Relaxed structures: Ga2AlAs3

Biaxial strain was applied to Ga2AlAs3 in the (0001) plane. Positive strain is tensile. Indices refer to the conventional cell of the ordered crystal (P3m1). On the cubic axes of the simpler crystal in which Al and Ga aren't told apart, (0001) is of the type {111}. The atoms and the rest of the lattice relaxed, so that the only stress is the imposed one.

Ga2AlAs3 (P3m1), +0.8% biaxial strain in the (0001) plane, relaxed in PBEsol (GPAW):
{"group": "P3m1", "cell": {"a": 4.055, "c": 9.809}, "sites": [["Al", "1b", "1/3", "2/3", 0.3345], ["As", "1a", 0, 0, 0.7494], ["As", "1b", "1/3", "2/3", 0.0834], ["As", "1c", "2/3", "1/3", 0.4152], ["Ga", "1a", 0, 0, 0.0005], ["Ga", "1c", "2/3", "1/3", 0.6671]]}

Ga2AlAs3 (P3m1), +1.6% biaxial strain in the (0001) plane, relaxed in PBEsol (GPAW):
{"group": "P3m1", "cell": {"a": 4.087, "c": 9.77}, "sites": [["Al", "1b", "1/3", "2/3", 0.335], ["As", "1a", 0, 0, 0.7489], ["As", "1b", "1/3", "2/3", 0.0829], ["As", "1c", "2/3", "1/3", 0.4145], ["Ga", "1a", 0, 0, 0.0011], ["Ga", "1c", "2/3", "1/3", 0.6676]]}

Ga2AlAs3 (P3m1), +2.4% biaxial strain in the (0001) plane, relaxed in PBEsol (GPAW):
{"group": "P3m1", "cell": {"a": 4.119, "c": 9.732}, "sites": [["Al", "1b", "1/3", "2/3", 0.3355], ["As", "1a", 0, 0, 0.7484], ["As", "1b", "1/3", "2/3", 0.0824], ["As", "1c", "2/3", "1/3", 0.4139], ["Ga", "1a", 0, 0, 0.0016], ["Ga", "1c", "2/3", "1/3", 0.6681]]}

Ga2AlAs3 (P3m1), +2.4% biaxial strain in the (0001) plane, other dimensions held, relaxed in PBEsol (GPAW):
{"group": "P3m1", "cell": {"a": 4.119, "c": 9.847}, "sites": [["Al", "1b", "1/3", "2/3", 0.3349], ["As", "1a", 0, 0, 0.749], ["As", "1b", "1/3", "2/3", 0.083], ["As", "1c", "2/3", "1/3", 0.4146], ["Ga", "1a", 0, 0, 0.001], ["Ga", "1c", "2/3", "1/3", 0.6675]]}
